Relaxed structures: Fe4Al3Ge

In Fe4Al3Ge, every Al atom was replaced by Ga or Cd. Each began in the structure of Fe4Al3Ge, and the atoms and the lattice relaxed within its symmetry.

Fe4Al3Ge (P4/mmm), spin-polarized, relaxed in HSE06:
{"group": "P4/mmm", "cell": {"a": 2.81, "c": 11.803}, "sites": [["Al", "1c", 0.5, 0.5, 0], ["Al", "2h", 0.5, 0.5, 0.2632], ["Fe", "2g", 0, 0, 0.1303], ["Fe", "2g", 0, 0, 0.3836], ["Ge", "1d", 0.5, 0.5, 0.5]]}

Fe4Ga3Ge (P4/mmm), spin-polarized, relaxed in HSE06 (doubtful):
{"group": "P4/mmm", "cell": {"a": 2.764, "c": 13.426}, "sites": [["Fe", "2g", 0, 0, 0.1435], ["Fe", "2g", 0, 0, 0.3931], ["Ga", "1c", 0.5, 0.5, 0], ["Ga", "2h", 0.5, 0.5, 0.2811], ["Ge", "1d", 0.5, 0.5, 0.5]]}

Fe4Cd3Ge (P4/mmm), spin-polarized, unstable to distortion according to a learned potential, relaxed in r2SCAN (doubtful):
{"group": "P4/mmm", "cell": {"a": 2.777, "c": 16.049}, "sites": [["Cd", "1c", 0.5, 0.5, 0], ["Cd", "2h", 0.5, 0.5, 0.2606], ["Fe", "2g", 0, 0, 0.1305], ["Fe", "2g", 0, 0, 0.3923], ["Ge", "1d", 0.5, 0.5, 0.5]]}

Fe4Cd3Ge (P4/mmm), spin-polarized, unstable to distortion according to a learned potential, relaxed in HSE06 (doubtful):
{"group": "P4/mmm", "cell": {"a": 2.827, "c": 16.546}, "sites": [["Cd", "1c", 0.5, 0.5, 0], ["Cd", "2h", 0.5, 0.5, 0.2586], ["Fe", "2g", 0, 0, 0.1293], ["Fe", "2g", 0, 0, 0.3897], ["Ge", "1d", 0.5, 0.5, 0.5]]}

Fe4Cd3Ge (P4/mmm), held on the lattice of Fe4Al3Ge, spin-polarized, relaxed in PBEsol:
{"group": "P4/mmm", "cell": {"a": 2.846, "c": 11.329}, "sites": [["Cd", "1c", 0.5, 0.5, 0], ["Cd", "2h", 0.5, 0.5, 0.2582], ["Fe", "2g", 0, 0, 0.1285], ["Fe", "2g", 0, 0, 0.3942], ["Ge", "1d", 0.5, 0.5, 0.5]]}

Fe4Cd3Ge (P4/mmm), held on the lattice of Fe4Al3Ge, spin-polarized, relaxed in r2SCAN (doubtful):
{"group": "P4/mmm", "cell": {"a": 2.805, "c": 12.348}, "sites": [["Cd", "1c", 0.5, 0.5, 0], ["Cd", "2h", 0.5, 0.5, 0.2649], ["Fe", "2g", 0, 0, 0.1328], ["Fe", "2g", 0, 0, 0.4009], ["Ge", "1d", 0.5, 0.5, 0.5]]}

Fe4Cd3Ge (P4/mmm), held on the lattice of Fe4Al3Ge, spin-polarized, relaxed in HSE06 (doubtful):
{"group": "P4/mmm", "cell": {"a": 2.81, "c": 11.804}, "sites": [["Cd", "1c", 0.5, 0.5, 0], ["Cd", "2h", 0.5, 0.5, 0.2644], ["Fe", "2g", 0, 0, 0.1321], ["Fe", "2g", 0, 0, 0.4003], ["Ge", "1d", 0.5, 0.5, 0.5]]}
